Relaxed structures: KCl

Hydrostatic pressure was applied to KCl. The atoms and the lattice relaxed at each pressure.

KCl (Fm-3m), relaxed in LDA (Quantum ESPRESSO):
{"group": "Fm-3m", "cell": {"a": 6.058}, "sites": [["Cl", "4b", 0, 0, 0.5], ["K", "4a", 0, 0, 0]]}

KCl (Fm-3m), relaxed in r2SCAN+D3(BJ) (GPAW):
{"group": "Fm-3m", "cell": {"a": 6.228}, "sites": [["Cl", "4b", 0, 0, 0.5], ["K", "4a", 0, 0, 0]]}

KCl (Fm-3m), at 2 GPa, relaxed in PBEsol (VASP):
{"group": "Fm-3m", "cell": {"a": 6.069}, "sites": [["Cl", "4b", 0, 0, 0.5], ["K", "4a", 0, 0, 0]]}

KCl (Fm-3m), at 2 GPa, relaxed in r2SCAN+D3(BJ) (GPAW):
{"group": "Fm-3m", "cell": {"a": 6.067}, "sites": [["Cl", "4b", 0, 0, 0.5], ["K", "4a", 0, 0, 0]]}

KCl (Fm-3m), at 2 GPa, relaxed in LDA (SIESTA):
{"group": "Fm-3m", "cell": {"a": 5.951}, "sites": [["Cl", "4b", 0, 0, 0.5], ["K", "4a", 0, 0, 0]]}

KCl (Fm-3m), at 4 GPa, relaxed in PBEsol (VASP):
{"group": "Fm-3m", "cell": {"a": 5.946}, "sites": [["Cl", "4b", 0, 0, 0.5], ["K", "4a", 0, 0, 0]]}

KCl (Fm-3m), at 4 GPa, relaxed in r2SCAN+D3(BJ) (GPAW):
{"group": "Fm-3m", "cell": {"a": 5.951}, "sites": [["Cl", "4b", 0, 0, 0.5], ["K", "4a", 0, 0, 0]]}

KCl (Fm-3m), at 4 GPa, relaxed in LDA (SIESTA):
{"group": "Fm-3m", "cell": {"a": 5.849}, "sites": [["Cl", "4b", 0, 0, 0.5], ["K", "4a", 0, 0, 0]]}

KCl (Fm-3m), at 8 GPa, relaxed in PBEsol (VASP):
{"group": "Fm-3m", "cell": {"a": 5.772}, "sites": [["Cl", "4b", 0, 0, 0.5], ["K", "4a", 0, 0, 0]]}

KCl (Fm-3m), at 8 GPa, relaxed in LDA (Quantum ESPRESSO):
{"group": "Fm-3m", "cell": {"a": 5.676}, "sites": [["Cl", "4b", 0, 0, 0.5], ["K", "4a", 0, 0, 0]]}

KCl (Fm-3m), at 8 GPa, relaxed in r2SCAN+D3(BJ) (GPAW):
{"group": "Fm-3m", "cell": {"a": 5.785}, "sites": [["Cl", "4b", 0, 0, 0.5], ["K", "4a", 0, 0, 0]]}
